Relaxed structures: In4AlP3SbAs

The Sb and As atoms of In4AlP3SbAs were arranged in different patterns on the sites that they share. All patterns used one cell of 20 atoms with 4 of these sites, and the atoms and the lattice relaxed.

In4AlP3SbAs (P1), relaxed in HSE06 (VASP):
20
Lattice="4.2128 -0.0105 -5.9842 4.2133 0.0138 5.9845 2.1025 -10.5789 2.9708" pbc="T T T"
Al 6.315 -10.45 -2.943
In 6.318 -6.332 -2.92
P 4.211 -6.419 -1.46
Sb 4.212 -2.025 -1.448
In 4.209 -8.548 -0.031
In 4.212 -4.381 0.063
In 8.425 -4.38 0.063
As 6.316 -8.497 1.548
P 2.105 -4.291 1.516
P 6.319 -4.289 1.517
In 2.106 -2.051 2.757
In 6.319 -2.05 2.757
Al 6.315 -10.438 3.042
In 6.318 -6.319 3.064
P 4.208 -10.501 4.287
P 8.421 -10.499 4.287
P 4.211 -6.406 4.524
Sb 4.212 -2.013 4.537
In 4.21 -8.536 5.953
As 6.316 -8.485 7.532

In4AlP3SbAs (P1), relaxed in PBEsol (VASP):
20
Lattice="4.204 -0.0118 -5.9634 4.2021 0.0112 5.9621 2.1018 -10.5553 2.9607" pbc="T T T"
Al 6.305 -10.425 -2.926
In 6.306 -6.312 -2.908
P 4.205 -6.409 -1.458
Sb 4.203 -2.027 -1.441
In 4.203 -8.532 -0.032
In 4.203 -4.38 0.062
In 8.406 -4.38 0.062
As 6.305 -8.473 1.541
P 2.102 -4.28 1.509
P 6.305 -4.28 1.508
In 2.1 -2.048 2.744
In 6.303 -2.048 2.743
Al 6.304 -10.414 3.037
In 6.305 -6.301 3.054
P 4.204 -10.479 4.271
P 8.407 -10.48 4.27
P 4.204 -6.398 4.505
Sb 4.202 -2.015 4.522
In 4.202 -8.52 5.93
As 6.304 -8.462 7.504

In4AlP3SbAs (P1), relaxed in r2SCAN (VASP):
20
Lattice="4.217 -0.0121 -5.9887 4.2158 0.0118 5.9879 2.1082 -10.5976 2.9729" pbc="T T T"
Al 6.326 -10.466 -2.943
In 6.325 -6.344 -2.922
P 4.217 -6.433 -1.461
Sb 4.216 -2.029 -1.447
In 4.217 -8.565 -0.031
In 4.216 -4.392 0.062
In 8.433 -4.392 0.061
P 2.109 -4.3 1.517
P 6.325 -4.3 1.517
As 6.325 -8.515 1.551
In 2.106 -2.056 2.756
In 6.323 -2.056 2.755
Al 6.325 -10.455 3.046
In 6.325 -6.332 3.066
P 4.217 -10.519 4.285
P 8.434 -10.519 4.284
P 4.217 -6.421 4.527
Sb 4.215 -2.017 4.541
In 4.216 -8.553 5.958
As 6.324 -8.503 7.539

In4AlP3SbAs (Cc), P1 order with 100% unlike pairs, relaxed in PBEsol (VASP):
{"group": "Cc", "cell": {"a": 7.294, "b": 21.116, "c": 7.297, "beta": 109.63}, "sites": [["Al", "4a", 0.2437, 0.2557, 0.506], ["As", "4a", 0.3694, 0.3483, 0.3801], ["In", "4a", 0.2426, 0.0429, 0.5087], ["In", "4a", 0.2446, 0.4519, 0.5053], ["In", "4a", 0.2493, 0.1548, 0.9792], ["In", "4a", 0.2709, 0.3479, 0.0003], ["P", "4a", 0.3719, 0.0519, 0.8777], ["P", "4a", 0.3722, 0.4512, 0.8786], ["P", "4a", 0.3903, 0.2512, 0.8593], ["Sb", "4a", 0.37, 0.1535, 0.3799]]}

In4AlP3SbAs (Cc), P1 order with 100% unlike pairs, relaxed in r2SCAN (VASP):
{"group": "Cc", "cell": {"a": 7.324, "b": 21.199, "c": 7.326, "beta": 109.69}, "sites": [["Al", "4a", 0.2559, 0.2557, 0.4944], ["As", "4a", 0.1308, 0.3479, 0.6196], ["In", "4a", 0.2291, 0.3478, 0.9995], ["In", "4a", 0.2509, 0.1548, 0.0208], ["In", "4a", 0.2554, 0.4517, 0.4948], ["In", "4a", 0.2574, 0.0432, 0.4915], ["P", "4a", 0.1093, 0.2511, 0.141], ["P", "4a", 0.1279, 0.4513, 0.1211], ["P", "4a", 0.1284, 0.0518, 0.1222], ["Sb", "4a", 0.1299, 0.1538, 0.6202]]}

In4AlP3SbAs (Cm), P1 order with 67% unlike pairs, relaxed in HSE06 (VASP):
{"group": "Cm", "cell": {"a": 7.324, "b": 21.156, "c": 7.323, "beta": 109.74}, "sites": [["Al", "2a", 0.0114, 0, 0.9886], ["Al", "2a", 0.4997, 0, 0.5001], ["As", "4b", 0.3794, 0.0953, 0.6202], ["In", "4b", 0.0041, 0.2999, 0.4952], ["In", "4b", 0.0099, 0.2082, 0.9919], ["In", "4b", 0.4813, 0.0955, 0.0005], ["In", "4b", 0.4984, 0.4023, 0.5191], ["P", "2a", 0.3595, 0.5, 0.6391], ["P", "2a", 0.3599, 0, 0.1414], ["P", "4b", 0.3781, 0.1978, 0.1222], ["P", "4b", 0.3784, 0.2981, 0.6216], ["Sb", "4b", 0.3801, 0.4011, 0.1196]]}

In4AlP3SbAs (Cm), P1 order with 67% unlike pairs, relaxed in PBEsol (VASP):
{"group": "Cm", "cell": {"a": 7.299, "b": 21.109, "c": 7.301, "beta": 109.68}, "sites": [["Al", "2a", 0.0005, 0.5, 0.4998], ["Al", "2a", 0.0121, 0, 0.9884], ["As", "4b", 0.3792, 0.0955, 0.62], ["In", "4b", 0.0041, 0.2997, 0.4951], ["In", "4b", 0.0101, 0.2087, 0.9918], ["In", "4b", 0.4809, 0.0954, 0.0004], ["In", "4b", 0.4979, 0.4023, 0.5192], ["P", "2a", 0.3594, 0.5, 0.6392], ["P", "2a", 0.3605, 0, 0.1423], ["P", "4b", 0.3781, 0.1976, 0.1226], ["P", "4b", 0.3783, 0.2982, 0.6218], ["Sb", "4b", 0.3802, 0.4007, 0.1194]]}

In4AlP3SbAs (Cm), P1 order with 67% unlike pairs, relaxed in r2SCAN (VASP):
{"group": "Cm", "cell": {"a": 7.33, "b": 21.193, "c": 7.33, "beta": 109.74}, "sites": [["Al", "2a", 0.0117, 0, 0.9885], ["Al", "2a", 0.4999, 0, 0.4999], ["As", "4b", 0.3796, 0.0951, 0.6199], ["In", "4b", 0.0041, 0.2999, 0.4952], ["In", "4b", 0.0098, 0.2084, 0.9919], ["In", "4b", 0.481, 0.0955, 0.0003], ["In", "4b", 0.4983, 0.4023, 0.5193], ["P", "2a", 0.3592, 0.5, 0.6397], ["P", "2a", 0.3597, 0, 0.1419], ["P", "4b", 0.3781, 0.1977, 0.1222], ["P", "4b", 0.3786, 0.298, 0.6217], ["Sb", "4b", 0.3802, 0.4011, 0.1195]]}
